Relaxed structures: CoSi2

Biaxial strain was applied to CoSi2 in the (001) plane. Positive strain is tensile. The atoms and the rest of the lattice relaxed, so that the only stress is the imposed one.

CoSi2 (Fm-3m), -1.5% biaxial strain in the (001) plane, relaxed in PBEsol (GPAW):
{"group": "I4/mmm", "cell": {"a": 3.71, "c": 5.428}, "sites": [["Co", "2a", 0, 0, 0], ["Si", "4d", 0, 0.5, 0.25]]}

CoSi2 (Fm-3m), -3% biaxial strain in the (001) plane, relaxed in PBEsol (GPAW):
{"group": "I4/mmm", "cell": {"a": 3.653, "c": 5.541}, "sites": [["Co", "2a", 0, 0, 0], ["Si", "4d", 0, 0.5, 0.25]]}

CoSi2 (Fm-3m), -4.5% biaxial strain in the (001) plane, relaxed in PBEsol (GPAW):
{"group": "I4/mmm", "cell": {"a": 3.597, "c": 5.666}, "sites": [["Co", "2a", 0, 0, 0], ["Si", "4d", 0, 0.5, 0.25]]}

CoSi2 (Fm-3m), -4.5% biaxial strain in the (001) plane, other dimensions held, relaxed in PBEsol (GPAW):
{"group": "I4/mmm", "cell": {"a": 3.597, "c": 5.326}, "sites": [["Co", "2a", 0, 0, 0], ["Si", "4d", 0, 0.5, 0.25]]}
